Relaxed structures: Ni5Ga6

Films of Ni5Ga6 with (001) faces were cut to different thicknesses. Each has the bulk's composition, and bare surfaces. The in-plane lattice was held at the bulk's, and all atoms relaxed.

Ni5Ga6 (Immm), relaxed in PBEsol:
{"group": "Immm", "cell": {"a": 3.993, "b": 5.815, "c": 11.882}, "sites": [["Ga", "4h", 0, 0.2307, 0.5], ["Ga", "8l", 0, 0.2597, 0.1598], ["Ni", "2a", 0, 0, 0], ["Ni", "4i", 0, 0, 0.3252], ["Ni", "4j", 0, 0.5, 0.334]]}

The (001) surface of Ni5Ga6 (Immm), 5.9 Å film, relaxed in r2SCAN:
11
Lattice="5.8302 0 0 0 3.9987 0 0 0 17.1497" pbc="T T F"
Ga 1.445 1.999 6.45
Ga 4.385 1.999 6.45
Ni 0 0 6.56
Ni 2.915 0 6.798
Ga 1.326 0 8.575
Ga 4.504 0 8.575
Ni 2.915 1.999 8.575
Ni 2.915 0 10.352
Ni 0 0 10.59
Ga 1.445 1.999 10.699
Ga 4.385 1.999 10.699

The (001) surface of Ni5Ga6 (Immm), 5.9 Å film, relaxed in PBEsol:
11
Lattice="5.8147 0 0 0 3.9929 0 0 0 17.1497" pbc="T T F"
Ga 1.437 1.996 6.457
Ga 4.378 1.996 6.457
Ni 0 0 6.564
Ni 2.907 0 6.797
Ga 1.323 0 8.575
Ga 4.492 0 8.575
Ni 2.907 1.996 8.575
Ni 2.907 0 10.353
Ni 0 0 10.585
Ga 1.437 1.996 10.693
Ga 4.378 1.996 10.693

The (001) surface of Ni5Ga6 (Immm), 11.9 Å film, relaxed in r2SCAN:
22
Lattice="5.8302 0 0 0 3.9987 0 0 0 23.09" pbc="T T F"
Ga 1.457 1.999 6.46
Ga 4.373 1.999 6.46
Ni 0 0 6.551
Ni 2.915 0 6.789
Ga 1.335 0 8.563
Ga 4.496 0 8.563
Ni 2.915 1.999 8.614
Ni 2.915 0 10.525
Ga 1.391 1.999 10.474
Ga 4.439 1.999 10.474
Ni 0 0 10.664
Ni 2.915 1.999 12.426
Ga 1.524 0 12.616
Ga 4.306 0 12.616
Ni 0 1.999 12.565
Ni 0 0 14.476
Ga 1.58 1.999 14.527
Ga 4.25 1.999 14.527
Ni 0 1.999 16.301
Ni 2.915 1.999 16.539
Ga 1.458 0 16.63
Ga 4.372 0 16.63

The (001) surface of Ni5Ga6 (Immm), 11.9 Å film, relaxed in PBEsol:
22
Lattice="5.8147 0 0 0 3.9929 0 0 0 23.09" pbc="T T F"
Ga 1.446 1.996 6.467
Ga 4.369 1.996 6.467
Ni 0 0 6.562
Ni 2.907 0 6.794
Ga 1.33 0 8.569
Ga 4.485 0 8.569
Ni 2.907 1.996 8.61
Ni 2.907 0 10.522
Ga 1.385 1.996 10.472
Ga 4.43 1.996 10.472
Ni 0 0 10.674
Ni 2.907 1.996 12.416
Ga 1.523 0 12.618
Ga 4.292 0 12.618
Ni 0 1.996 12.568
Ni 0 0 14.48
Ga 1.577 1.996 14.521
Ga 4.237 1.996 14.521
Ni 0 1.996 16.296
Ni 2.907 1.996 16.528
Ga 1.462 0 16.623
Ga 4.353 0 16.623

The (001) surface of Ni5Ga6 (Immm), 17.8 Å film, relaxed in r2SCAN:
33
Lattice="5.8302 0 0 0 3.9987 0 0 0 29.0302" pbc="T T F"
Ni 0 0 6.548
Ga 1.455 1.999 6.469
Ga 4.375 1.999 6.469
Ni 2.915 0 6.789
Ga 1.334 0 8.56
Ga 4.496 0 8.56
Ni 2.915 1.999 8.624
Ni 2.915 0 10.532
Ga 1.391 1.999 10.476
Ga 4.44 1.999 10.476
Ni 0 0 10.649
Ni 2.915 1.999 12.433
Ni 0 1.999 12.54
Ga 1.511 0 12.613
Ga 4.319 0 12.613
Ni 0 0 14.515
Ga 1.565 1.999 14.515
Ga 4.266 1.999 14.515
Ga 1.511 0 16.417
Ga 4.319 0 16.417
Ni 0 1.999 16.49
Ni 2.915 1.999 16.598
Ni 0 0 18.381
Ni 2.915 0 18.498
Ga 1.391 1.999 18.554
Ga 4.44 1.999 18.554
Ni 2.915 1.999 20.407
Ga 1.334 0 20.471
Ga 4.496 0 20.471
Ni 2.915 0 22.241
Ni 0 0 22.483
Ga 1.455 1.999 22.561
Ga 4.375 1.999 22.561

The (001) surface of Ni5Ga6 (Immm), 17.8 Å film, relaxed in PBEsol:
33
Lattice="5.8147 0 0 0 3.9929 0 0 0 29.0302" pbc="T T F"
Ga 1.444 1.996 6.483
Ga 4.37 1.996 6.483
Ni 0 0 6.568
Ni 2.907 0 6.8
Ga 1.33 0 8.574
Ga 4.485 0 8.574
Ni 2.907 1.996 8.627
Ni 2.907 0 10.538
Ga 1.385 1.996 10.479
Ga 4.429 1.996 10.479
Ni 0 0 10.667
Ni 2.907 1.996 12.431
Ni 0 1.996 12.549
Ga 1.512 0 12.621
Ga 4.303 0 12.621
Ni 0 0 14.515
Ga 1.564 1.996 14.515
Ga 4.251 1.996 14.515
Ga 1.512 0 16.41
Ga 4.303 0 16.41
Ni 0 1.996 16.481
Ni 2.907 1.996 16.599
Ni 0 0 18.364
Ni 2.907 0 18.493
Ga 1.385 1.996 18.551
Ga 4.429 1.996 18.551
Ni 2.907 1.996 20.403
Ga 1.33 0 20.456
Ga 4.485 0 20.456
Ni 2.907 0 22.23
Ni 0 0 22.462
Ga 1.444 1.996 22.547
Ga 4.37 1.996 22.547
